Relaxed structures: PdS2

Biaxial strain was applied to PdS2 in the (100) plane. Positive strain is tensile. The atoms and the rest of the lattice relaxed, so that the only stress is the imposed one.

PdS2 (Pnnm), relaxed in TM (VASP):
{"group": "Pnnm", "cell": {"a": 4.799, "b": 5.742, "c": 3.808}, "sites": [["Pd", "2a", 0, 0, 0], ["S", "4g", 0.1736, 0.3976, 0]]}

PdS2 (Pnnm), +1.2% biaxial strain in the (100) plane, relaxed in r2SCAN (VASP):
{"group": "Pnnm", "cell": {"a": 4.753, "b": 5.831, "c": 3.885}, "sites": [["Pd", "2a", 0, 0, 0], ["S", "4g", 0.1724, 0.3982, 0]]}

PdS2 (Pnnm), +1.2% biaxial strain in the (100) plane, relaxed in PBEsol (Quantum ESPRESSO):
{"group": "Pnnm", "cell": {"a": 4.676, "b": 5.788, "c": 3.847}, "sites": [["Pd", "2a", 0, 0, 0], ["S", "4g", 0.1782, 0.3971, 0]]}

PdS2 (Pnnm), +1.2% biaxial strain in the (100) plane, relaxed in TM (VASP):
{"group": "Pnnm", "cell": {"a": 4.727, "b": 5.811, "c": 3.854}, "sites": [["Pd", "2a", 0, 0, 0], ["S", "4g", 0.1751, 0.3974, 0]]}

PdS2 (Pnnm), +2.4% biaxial strain in the (100) plane, relaxed in r2SCAN (VASP):
{"group": "Pnnm", "cell": {"a": 4.69, "b": 5.9, "c": 3.931}, "sites": [["Pd", "2a", 0, 0, 0], ["S", "4g", 0.1738, 0.3984, 0]]}

PdS2 (Pnnm), +2.4% biaxial strain in the (100) plane, relaxed in PBEsol (Quantum ESPRESSO):
{"group": "Pnnm", "cell": {"a": 4.61, "b": 5.857, "c": 3.892}, "sites": [["Pd", "2a", 0, 0, 0], ["S", "4g", 0.1796, 0.397, 0]]}

PdS2 (Pnnm), +2.4% biaxial strain in the (100) plane, relaxed in TM (VASP):
{"group": "Pnnm", "cell": {"a": 4.657, "b": 5.88, "c": 3.9}, "sites": [["Pd", "2a", 0, 0, 0], ["S", "4g", 0.1766, 0.3973, 0]]}

PdS2 (Pnnm), +3.6% biaxial strain in the (100) plane, relaxed in r2SCAN (VASP):
{"group": "Pnnm", "cell": {"a": 4.629, "b": 5.969, "c": 3.977}, "sites": [["Pd", "2a", 0, 0, 0], ["S", "4g", 0.1751, 0.3987, 0]]}

PdS2 (Pnnm), +3.6% biaxial strain in the (100) plane, relaxed in PBEsol (Quantum ESPRESSO):
{"group": "Pnnm", "cell": {"a": 4.546, "b": 5.926, "c": 3.938}, "sites": [["Pd", "2a", 0, 0, 0], ["S", "4g", 0.1809, 0.397, 0]]}

PdS2 (Pnnm), +3.6% biaxial strain in the (100) plane, relaxed in TM (VASP):
{"group": "Pnnm", "cell": {"a": 4.589, "b": 5.948, "c": 3.946}, "sites": [["Pd", "2a", 0, 0, 0], ["S", "4g", 0.1781, 0.3973, 0]]}

PdS2 (Pnnm), +3.6% biaxial strain in the (100) plane, other dimensions held, relaxed in r2SCAN (VASP):
{"group": "Pnnm", "cell": {"a": 4.818, "b": 5.969, "c": 3.977}, "sites": [["Pd", "2a", 0, 0, 0], ["S", "4g", 0.1703, 0.3993, 0]]}

PdS2 (Pnnm), +3.6% biaxial strain in the (100) plane, other dimensions held, relaxed in PBEsol (Quantum ESPRESSO):
{"group": "Pnnm", "cell": {"a": 4.744, "b": 5.926, "c": 3.938}, "sites": [["Pd", "2a", 0, 0, 0], ["S", "4g", 0.1763, 0.3983, 0]]}

PdS2 (Pnnm), +3.6% biaxial strain in the (100) plane, other dimensions held, relaxed in TM (VASP):
{"group": "Pnnm", "cell": {"a": 4.799, "b": 5.948, "c": 3.946}, "sites": [["Pd", "2a", 0, 0, 0], ["S", "4g", 0.173, 0.3985, 0]]}
